Tetragonal Sn4O4TeS3 from first principles

This crystal was derived from ZrOTe (P4/nmm) by replacing 75% of the Te by S in an ordered pattern, then replacing Zr by Sn.

How was it computed?
Structure relaxed by r2SCAN+D3(BJ) in the program VASP. Relaxed separately: rev-vdW-DF2 (VASP).

Computing times, on virtual CPUs of a shared AMD EPYC server
Method | k-points | One run
r2SCAN+D3(BJ) (VASP) | 7×7×7 | 4.5 min on 2 CPUs
rev-vdW-DF2 (VASP) | 7×7×7 | 2.7 min on 2 CPUs
HSE06+D3(BJ) (VASP) | 4×4×4 | 31 min on 16 CPUs
One run is the wall time to compute the 12-atom cell from scratch, at fixed geometry with those k-points, plus any analysis of its bands, orbitals and charges, which differs between methods.

A machine-learned potential finds that this structure, once disturbed, distorts and gains at least 187 meV per atom. The formation energy's elemental references include the S8 molecule. Optical values are for the mean permittivity over polarisations, from direct transitions, broadened by 0.1 eV or more, and lack excitons, local fields and phonons. They have a k-mesh of their own (10×10×10), which can leave them a few per cent off. Free electrons have Gaussian fillings of 0.2 eV here, and an assumed damping of 0.1 eV. In tests on known metals, the reflectance of orange or red light was typically 5 points off, but up to 30 in coloured ones such as copper and gold. In tests on known crystals, the index and extinction at 193 nm were typically 0.1 off, and at times 0.6.

Where are the atoms?
{"space_group": "I4mm (No. 107)", "abc_angstrom": [5.01, 5.01, 16.249], "angles": [90, 90, 90], "sites": [["O", "8c", 0.2489, 0.2489, 0.2482], ["Sn", "4b", 0, 0.5, 0.3222], ["Sn", "2a", 0, 0, 0.6704], ["Sn", "2a", 0, 0, 0.1679], ["S", "4b", 0, 0.5, 0.09], ["Te", "2a", 0, 0, 0.4362], ["S", "2a", 0, 0, 0.9083]]}

What does the calculation predict?
Formation energy (eV/atom): r2SCAN+D3(BJ) gives −0.826, rev-vdW-DF2 gives −0.817
Volume per atom (Å³): r2SCAN+D3(BJ) gives 17.00, rev-vdW-DF2 gives 17.12
Reflectance at 589 nm (%): r2SCAN+D3(BJ) gives 37.3, rev-vdW-DF2 gives 54.3
Refractive index at 589 nm: r2SCAN+D3(BJ) gives 2.76, rev-vdW-DF2 gives 2.18
Extinction coefficient at 193 nm: r2SCAN+D3(BJ) gives 1.63, rev-vdW-DF2 gives 1.85

It has no band gap in r2SCAN+D3(BJ), and the states at the Fermi level are mainly S p and Te p.